Sr2PtAgAs2 (P-6m2)

The starting structure is that of SrPtAs (P6_3/mmc), with 1/2 of the Pt replaced by Ag in one ordered arrangement.

How was it computed?
Structure relaxed by PBEsol in the program VASP. Relaxed separately: the machine-learned potential PET-OMat-S.

Computing times, on virtual CPUs of a shared server
Method | k-points | One run
PBEsol (VASP) | 10×10×4 | 1.6 min on 1 CPU
PET-OMat-S | n/a | under 1 s on 1 CPU
One run is the wall time to compute the 6-atom cell from scratch, at fixed geometry with those k-points, plus any analysis of its bands, orbitals and charges, which differs between methods.

The density of states is a broadened average over interpolated bands, and can be 20% or more from the value at the Fermi level itself.

Where are the atoms?
data_Sr2PtAgAs2
_symmetry_space_group_name_H-M 'P-6m2'
_symmetry_Int_Tables_number 187
_cell_length_a 4.337
_cell_length_b 4.337
_cell_length_c 8.729
_cell_angle_alpha 90
_cell_angle_beta 90
_cell_angle_gamma 120
loop_
_atom_site_label
_atom_site_fract_x
_atom_site_fract_y
_atom_site_fract_z
As1 0 0 0.5
As2 0.3333 0.6667 0
Sr1 0.6667 0.3333 0.2565
Ag1 0 0 0
Pt1 0.3333 0.6667 0.5

What does the calculation predict?
Property | Method and value
Formation energy (eV/atom) | PBEsol gives −0.887, PET-OMat-S gives −0.884
Volume per atom (Å³) | PBEsol gives 23.70, PET-OMat-S gives 24.93
Bulk modulus (GPa) | PET-OMat-S gives 59
Density of states at E_F (states/eV per atom) | PBEsol gives 0.35
Shear modulus (GPa) | PET-OMat-S gives 27
Highest phonon at Γ (cm⁻¹) | PET-OMat-S gives 192

It has no band gap in PBEsol, and the states at the Fermi level are mainly Pt d and As p.

What is known of its stability?
At 0 K, PBEsol in the program GPAW finds no imaginary vibration at the zone centre.